Computed properties of Ca2PtZn (Amm2)

The starting structure is that of CaAg (Cmcm), with Ag replaced by equal parts of Pt and Zn in one ordered arrangement.

Method
The geometry is from PBE (VASP, 450 eV cutoff) under symmetry constraints. Values from the machine-learned potential PET-OMat-S follow a separate relaxation.

Computing times, on virtual CPUs of a shared server
Method | k-points | One run
PBE (VASP) | 8×9×9 | 4.3 min on 1 CPU
PET-OMat-S | n/a | under 1 s on 1 CPU
One run is the wall time to compute the 4-atom cell from scratch, at fixed geometry with those k-points, plus any analysis of its bands, orbitals and charges, which differs between methods.

The density of states is a broadened average over interpolated bands, and can be 20% or more from the value at the Fermi level itself. The Fermi velocity is from interpolated bands, which at times puts it 10 to 20% too low.

Structure
Orthorhombic, Amm2 (No. 38), with a = 4.351 Å, b = 4.228 Å, c = 10.808 Å
Ca 2b (1/2, 0, 0.1413), 2a (0, 0, 0.8566)
Zn 2b (1/2, 0, 0.4374)
Pt 2a (0, 0, 0.5648)

Properties
Property | Method and value
Formation energy (eV/atom) | PBE gives −0.650, PET-OMat-S gives −0.662
Volume per atom (Å³) | PBE gives 24.85, PET-OMat-S gives 24.76
Bulk modulus (GPa) | PBE gives 45, PET-OMat-S gives 44
Density of states at E_F (states/eV per atom) | PBE gives 0.57
Shear modulus (GPa) | PBE gives 21, PET-OMat-S gives 21
Debye temperature from elasticity (K) | PBE gives 218, PET-OMat-S gives 217
Highest phonon at Γ (cm⁻¹) | PBE gives 204, PET-OMat-S gives 202
Mean Fermi velocity (10⁵ m/s) | PBE gives 4.8

It has no band gap in PBE.

Stability
At 0 K, PBE finds no imaginary vibration at the zone centre.